Computed properties of Co2NiCuAl2 (P4mm)

This crystal was built from Ru2NiCuAl2 (P4mm; itself made from RuAl by substitution) by replacing Ru by Co. The last r2SCAN run on this cell left a force of 0.46 eV/Å and a stress of 1.0 GPa, so it isn't at rest in the electronic state that this run found.

VASP relaxed the cell in r2SCAN, with PBE PAW potentials (Al, Co, Ni, Cu), a 500 eV cutoff, Gaussian smearing of 0.1 eV. A copy was also relaxed with PBEsol (VASP) and the machine-learned potential SevenNet-0.

Computing times, on virtual CPUs of a shared Intel Xeon server
Method | k-points | One run
r2SCAN (VASP) | 10×10×2 | not given
r2SCAN (GPAW) | 10×10×2 | 76 min on 8 CPUs
PBEsol (VASP) | 10×10×2 | not given
SevenNet-0 | n/a | under 1 s on 1 CPU
One run is the wall time to compute the 12-atom cell from scratch, at fixed geometry with those k-points, plus any analysis of its bands, orbitals and charges, which differs between methods.

r2SCAN tends to overstate a metal's moments. The spins were started parallel, and another order may lie lower.

The crystal is tetragonal (P4mm). Its primitive cell in JSON:
{"lattice_angstrom": [[2.8449, 0.0, 0.0], [0.0, 2.8449, 0.0], [0.0, 0.0, 16.9573]], "species": ["Al", "Al", "Al", "Al", "Ni", "Ni", "Cu", "Cu", "Co", "Co", "Co", "Co"], "fractional": [[0.0, 0.0, 0.9969], [0.0, 0.0, 0.1682], [0.0, 0.0, 0.3332], [0.0, 0.0, 0.6712], [0.5, 0.5, 0.0836], [0.5, 0.5, 0.4144], [0.0, 0.0, 0.4987], [0.0, 0.0, 0.8345], [0.5, 0.5, 0.2492], [0.5, 0.5, 0.5808], [0.5, 0.5, 0.7524], [0.5, 0.5, 0.9169]]}

At 0 K, SevenNet-0 finds no imaginary vibration in a supercell of 48 atoms.

Property | Method and value
Formation energy (eV/atom) | r2SCAN gives −0.309, PBEsol gives −0.346, SevenNet-0 gives −0.362
Spin moment per atom (μB) | r2SCAN gives 0.33, PBEsol gives 0.08
Volume per atom (Å³) | r2SCAN gives 11.44, PBEsol gives 11.22, SevenNet-0 gives 11.59
Bulk modulus (GPa) | SevenNet-0 gives 194

It has no band gap in r2SCAN, and the states at the Fermi level are mainly Co d.